Relaxed structures: Ta3NbC2

The Nb and Ta atoms of Ta3NbC2 were arranged in different patterns on the sites that they share. All patterns used one cell of 12 atoms with 8 of these sites, and the atoms and the lattice relaxed.

Ta3NbC2 (Pm), relaxed in PBEsol (Quantum ESPRESSO):
{"group": "Pm", "cell": {"a": 4.928, "b": 3.1, "c": 5.367, "beta": 90.06}, "sites": [["C", "1a", 0.0003, 0, 0.9985], ["C", "1b", 0.0013, 0.5, 0.5014], ["Nb", "1a", 0.7476, 0, 0.3334], ["Ta", "1a", 0.2532, 0, 0.6669], ["Ta", "1b", 0.2505, 0.5, 0.167], ["Ta", "1b", 0.7471, 0.5, 0.8327]]}

Ta3NbC2 (P21/m), relaxed in PBEsol (Quantum ESPRESSO):
{"group": "P2_1/m", "cell": {"a": 5.366, "b": 3.101, "c": 9.855, "beta": 90.09}, "sites": [["C", "2e", 0.2512, 0.25, 0.2512], ["C", "2e", 0.2517, 0.25, 0.7494], ["Nb", "2e", 0.0831, 0.75, 0.1246], ["Ta", "2e", 0.083, 0.75, 0.6239], ["Ta", "2e", 0.4167, 0.75, 0.3769], ["Ta", "2e", 0.4179, 0.75, 0.8761]]}

Ta3NbC2 (Cm), relaxed in r2SCAN (VASP):
{"group": "Cm", "cell": {"a": 5.399, "b": 3.12, "c": 9.903, "beta": 90.09}, "sites": [["C", "2a", 0.0002, 0, 0.9994], ["C", "2a", 0.4998, 0.5, 0.5014], ["Nb", "2a", 0.3325, 0, 0.3737], ["Ta", "2a", 0.1672, 0.5, 0.6267], ["Ta", "2a", 0.1675, 0.5, 0.1259], ["Ta", "2a", 0.3328, 0, 0.8727]]}

Ta3NbC2 (Cm), relaxed in PBEsol (Quantum ESPRESSO):
{"group": "Cm", "cell": {"a": 5.367, "b": 3.1, "c": 9.857, "beta": 90.06}, "sites": [["C", "2a", 0.0001, 0, 0.9995], ["C", "2a", 0.4999, 0.5, 0.5013], ["Nb", "2a", 0.333, 0, 0.3742], ["Ta", "2a", 0.1669, 0.5, 0.6263], ["Ta", "2a", 0.167, 0.5, 0.1256], ["Ta", "2a", 0.3331, 0, 0.8732]]}
